Relaxed structures: SrAg2Si2

Biaxial strain was applied to SrAg2Si2 in the (001) plane. Positive strain is tensile. The atoms and the rest of the lattice relaxed, so that the only stress is the imposed one.

SrAg2Si2 (I4/mmm), relaxed in revPBE (GPAW):
{"group": "I4/mmm", "cell": {"a": 4.459, "c": 10.594}, "sites": [["Ag", "4d", 0, 0.5, 0.25], ["Si", "4e", 0, 0, 0.3888], ["Sr", "2a", 0, 0, 0]]}

SrAg2Si2 (I4/mmm), -2% biaxial strain in the (001) plane, relaxed in PBEsol (our DFT code):
{"group": "I4/mmm", "cell": {"a": 4.253, "c": 10.551}, "sites": [["Ag", "4d", 0, 0.5, 0.25], ["Si", "4e", 0, 0, 0.3894], ["Sr", "2a", 0, 0, 0]]}

SrAg2Si2 (I4/mmm), -1% biaxial strain in the (001) plane, relaxed in PBEsol (our DFT code):
{"group": "I4/mmm", "cell": {"a": 4.297, "c": 10.463}, "sites": [["Ag", "4d", 0, 0.5, 0.25], ["Si", "4e", 0, 0, 0.3884], ["Sr", "2a", 0, 0, 0]]}

SrAg2Si2 (I4/mmm), +1% biaxial strain in the (001) plane, relaxed in PBEsol (our DFT code):
{"group": "I4/mmm", "cell": {"a": 4.383, "c": 10.279}, "sites": [["Ag", "4d", 0, 0.5, 0.25], ["Si", "4e", 0, 0, 0.3863], ["Sr", "2a", 0, 0, 0]]}

SrAg2Si2 (I4/mmm), +2% biaxial strain in the (001) plane, relaxed in PBEsol (our DFT code):
{"group": "I4/mmm", "cell": {"a": 4.427, "c": 10.191}, "sites": [["Ag", "4d", 0, 0.5, 0.25], ["Si", "4e", 0, 0, 0.3853], ["Sr", "2a", 0, 0, 0]]}

SrAg2Si2 (I4/mmm), +2% biaxial strain in the (001) plane, relaxed in revPBE (GPAW):
{"group": "I4/mmm", "cell": {"a": 4.549, "c": 10.426}, "sites": [["Ag", "4d", 0, 0.5, 0.25], ["Si", "4e", 0, 0, 0.387], ["Sr", "2a", 0, 0, 0]]}

SrAg2Si2 (I4/mmm), +2% biaxial strain in the (001) plane, other dimensions held, relaxed in PBEsol (our DFT code):
{"group": "I4/mmm", "cell": {"a": 4.427, "c": 10.372}, "sites": [["Ag", "4d", 0, 0.5, 0.25], ["Si", "4e", 0, 0, 0.3863], ["Sr", "2a", 0, 0, 0]]}
